LaPtAuCd2 (P4/nmm)

This crystal was derived from LaPtAuGa2 (P4/nmm) by replacing Ga by Cd.

PBEsol: plane-wave DFT (Quantum ESPRESSO), gave the structure
PET-MAD-S 1.6: machine-learned potential, relaxed for itself
r2SCAN: meta-GGA DFT (VASP), relaxed for itself

Computing times, on virtual CPUs of a shared AMD EPYC server
Method | k-points | One run
PBEsol (Quantum ESPRESSO) | 7×7×3 | 6.8 min on 8 CPUs
r2SCAN (VASP) | 7×7×3 | not given
PET-MAD-S 1.6 | n/a | under 1 s on 1 CPU
One run is the wall time to compute the 10-atom cell from scratch, at fixed geometry with those k-points, plus any analysis of its bands, orbitals and charges, which differs between methods.

The cell's proportions changed by 37% as it relaxed. The density of states is a broadened average over interpolated bands, and can be 20% or more from the value at the Fermi level itself.

Property | PBEsol | PET-MAD-S 1.6 | r2SCAN
Formation energy (eV/atom) | −0.531 | −0.617 | −0.633
Volume per atom (Å³) | 22.07 | 22.74 | 22.93
Bulk modulus (GPa) | n/a | 83 | n/a
Density of states at E_F (states/eV per atom) | 0.40 | n/a | 0.39

It has no band gap in PBEsol.

At 0 K, PET-MAD-S 1.6 finds no imaginary vibration in a supercell of 40 atoms.

The crystal is tetragonal (P4/nmm). Its primitive cell in POSCAR format:
LaPtAuCd2
1.0
4.1001 0 0
0 4.1001 0
0 0 13.1297
Cd La Pt Au
4 2 2 2
Direct
0 0 0.5
0.5 0.5 0.5
0.5 0 0.8577
0 0.5 0.1423
0.5 0 0.2755
0 0.5 0.7245
0.5 0 0.652
0 0.5 0.348
0 0 0
0.5 0.5 0